Relaxed structures: VPt2Se4Te2

In VPt2Se4Te2, one Te atom in 6 was replaced by S, I or Bi. All runs used one cell of 27 atoms, in which the atoms and the lattice relaxed.

S substituting for Te in VPt2Se4Te2 (C2/m), 1 in 6, spin-polarized, relaxed in r2SCAN+D3(BJ):
27
Lattice="3.0087 -5.5668 5.582 3.0087 5.5668 5.582 -6.5466 0 5.9001" pbc="T T T"
Se 1.876 -3.649 4.138
Se 1.876 3.649 4.138
S 2.011 0 4.198
Te -4.593 0 4.405
Se -1.165 -1.808 4.48
Se -1.165 1.808 4.48
Pt 2.927 -1.811 5.572
Pt 2.927 1.811 5.572
Pt -0.097 -3.718 5.717
V 0.31 0 5.66
Pt -0.097 3.718 5.717
Se 0.942 -1.867 7.143
Te -2.192 0 7.145
Se 0.942 1.867 7.143
Te 1.768 0 9.772
Se -1.553 -1.791 10.029
Se -1.553 1.791 10.029
V 5.605 0 11.115
Pt -0.356 -3.657 11.326
Pt -0.356 3.657 11.326
V -0.373 0 11.35
Se -2.518 -3.726 12.626
Se -2.518 3.726 12.626
Se 0.803 -1.81 12.67
Se 0.803 1.81 12.67
Te -2.44 0 13.033
Te 3.873 0 13.013

S substituting for Te in VPt2Se4Te2 (C2/m), 1 in 6, spin-polarized, relaxed in rVV10:
27
Lattice="3.1082 -5.6811 5.587 3.1082 5.6811 5.587 -6.6405 0 5.8393" pbc="T T T"
Se 1.976 -3.759 4.1
S 2.072 0 4.145
Se 1.976 3.759 4.1
Te -4.667 0 4.345
Se -1.129 -1.831 4.441
Se -1.129 1.831 4.441
Pt 3.02 -1.836 5.561
V 0.384 0 5.643
Pt 3.02 1.836 5.561
Pt -0.053 -3.815 5.704
Pt -0.053 3.815 5.704
Se 0.976 -1.88 7.154
Te -2.178 0 7.152
Se 0.976 1.88 7.154
Te 1.851 0 9.731
Se -1.472 -1.817 9.965
Se -1.472 1.817 9.965
V 5.763 0 11.113
Pt -0.287 -3.743 11.303
V -0.305 0 11.326
Pt -0.287 3.743 11.303
Se -2.526 -3.812 12.6
Se -2.526 3.812 12.6
Se 0.875 -1.834 12.666
Se 0.875 1.834 12.666
Te -2.392 0 13.003
Te 4.058 0 13.065

I substituting for Te in VPt2Se4Te2 (C2/m), 1 in 6, spin-polarized, relaxed in r2SCAN+D3(BJ):
27
Lattice="3.1088 -5.5804 5.5075 3.1088 5.5804 5.5075 -6.8406 0 5.8763" pbc="T T T"
I 1.94 0 3.998
Se 1.891 -3.743 4.219
Se 1.891 3.743 4.219
Te -4.642 0 4.268
Se -1.406 -1.821 4.373
Se -1.406 1.821 4.373
Pt -0.2 -3.667 5.649
Pt -0.2 3.667 5.649
V -0.205 0 5.708
Se 1.02 -1.844 6.965
Se 1.02 1.844 6.965
Te -2.423 0 7.208
Te 1.784 0 9.691
Se -1.629 -1.817 9.963
Se -1.629 1.817 9.963
Pt -0.414 -3.661 11.24
Pt -0.414 3.661 11.24
V -0.42 0 11.258
Pt -3.718 -1.918 11.398
Pt -3.718 1.918 11.398
Se 0.8 -1.823 12.544
Se 0.8 1.823 12.544
Se -2.534 -3.715 12.607
Te 4.034 0 12.615
Se -2.534 3.715 12.607
Te -2.588 0 12.872
V -0.657 0 16.822

I substituting for Te in VPt2Se4Te2 (C2/m), 1 in 6, spin-polarized, relaxed in rVV10:
27
Lattice="3.1839 -5.7237 5.5367 3.1839 5.7237 5.5367 -6.8978 0 5.8466" pbc="T T T"
I 1.974 0 3.95
Se 2.003 -3.851 4.217
Te -4.696 0 4.239
Se 2.003 3.851 4.217
Se -1.351 -1.858 4.353
Se -1.351 1.858 4.353
Pt -0.166 -3.774 5.657
V -0.176 0 5.725
Pt -0.166 3.774 5.657
Se 1.027 -1.869 6.993
Se 1.027 1.869 6.993
Te -2.386 0 7.243
Te 1.851 0 9.701
Se -1.538 -1.857 9.945
Se -1.538 1.857 9.945
V 6.328 0 11.036
Pt -0.346 -3.77 11.268
V -0.386 0 11.271
Pt -0.346 3.77 11.268
Pt -3.697 -1.962 11.391
Pt -3.697 1.962 11.391
Se -2.542 -3.822 12.639
Se 0.836 -1.849 12.585
Se 0.836 1.849 12.585
Se -2.542 3.822 12.639
Te 4.17 0 12.707
Te -2.55 0 12.914

Bi substituting for Te in VPt2Se4Te2 (C2/m), 1 in 6, spin-polarized, relaxed in r2SCAN+D3(BJ):
27
Lattice="3.0941 -5.6202 5.427 3.0941 5.6202 5.427 -6.7089 0 5.7325" pbc="T T T"
Bi 1.773 0 4.012
Se 1.951 -3.797 4.124
Se -1.342 -1.87 4.118
Te -4.51 0 4.148
Se -1.342 1.87 4.118
Se 1.951 3.797 4.124
V -0.691 0 5.575
Pt -3.345 -1.846 5.681
V -6.649 0 5.748
Pt -3.345 1.846 5.681
Se 0.884 -1.762 6.636
Se 0.884 1.762 6.636
Te -2.417 0 7.438
Te 1.836 0 9.333
Se -1.432 -1.891 9.896
Se -1.432 1.891 9.896
Pt 2.906 -1.901 10.878
Pt 2.906 1.901 10.878
V -0.142 0 11.124
Pt -3.605 -1.949 11.167
Pt -3.605 1.949 11.167
Se 0.871 -1.881 12.41
Te 4.027 0 12.358
Se 0.871 1.881 12.41
Se -2.354 -3.847 12.511
Te -2.485 0 12.513
Se -2.354 3.847 12.511

Bi substituting for Te in VPt2Se4Te2 (C2/m), 1 in 6, spin-polarized, relaxed in rVV10:
27
Lattice="3.1201 -5.7156 5.5821 3.1201 5.7156 5.5821 -6.735 0 5.879" pbc="T T T"
Bi 1.758 0 4.082
Se -1.341 -1.883 4.223
Se -1.341 1.883 4.223
Se 1.975 -3.888 4.271
Te -4.562 0 4.278
Se 1.975 3.888 4.271
V -0.729 0 5.691
Pt -3.362 -1.865 5.855
Pt -3.362 1.865 5.855
V -6.671 0 5.957
Se 0.863 -1.802 6.802
Se 0.863 1.802 6.802
Te -2.385 0 7.657
Te 1.878 0 9.449
Se -1.367 -1.888 10.172
Se -1.367 1.888 10.172
Pt 2.887 -1.883 11.193
Pt 2.887 1.883 11.193
V 0.106 0 11.371
Pt -3.603 -1.959 11.45
Pt -3.603 1.959 11.45
Te 4.072 0 12.746
Se 0.835 -1.886 12.801
Te -2.365 0 12.782
Se 0.835 1.886 12.801
Se -2.389 -3.908 12.886
Se -2.389 3.908 12.886
